Relaxed structures: GeSi9

The amount of Ga in GeSi9 was varied, by putting it in place of one Si atom (site 4 of 5) in cells of 20 and 10 atoms. In each cell the atoms and the lattice relaxed.

Ga substituting for Si (site 4 of 5) in GeSi9 (I-4m2), 5.56% Ga, relaxed in PBEsol (VASP):
20
Lattice="3.8541 3.85 0 -3.8531 3.849 0 -1.9265 1.9245 13.7712" pbc="T T T"
Si -1.927 1.924 0.016
Si -1.926 5.774 0.012
Si 0.003 1.942 1.382
Si -0.002 5.757 1.382
Si -3.853 3.849 2.723
Si 0 3.849 2.756
Si -1.934 3.841 4.101
Si 1.935 3.858 4.101
Si -1.926 5.774 5.439
Si -1.927 1.924 5.475
Ge -3.834 5.778 6.868
Ge -0.018 5.77 6.868
Si -3.853 3.849 8.293
Si 0 3.849 8.299
Si -1.928 3.828 9.642
Si -1.924 7.72 9.642
Si -1.927 1.924 11.041
Ga -1.926 5.774 11.039
Si -3.873 5.773 12.431
Si 0.021 5.775 12.431

Ga substituting for Si (site 4 of 5) in GeSi9 (I-4m2), 11.1% Ga, relaxed in PBEsol (VASP):
10
Lattice="-3.8431 0 0 0 3.8418 0 -1.9215 -1.9209 -13.9559" pbc="T T T"
Si -3.843 0 -13.887
Si -1.922 0 -12.513
Si -1.922 1.921 -11.158
Si -3.843 1.921 -9.797
Si -3.843 0 -8.443
Ge -1.922 0 -7.037
Si -1.922 1.921 -5.606
Si -3.843 1.921 -4.267
Ga -3.843 0 -2.772
Si -1.922 0 -1.277
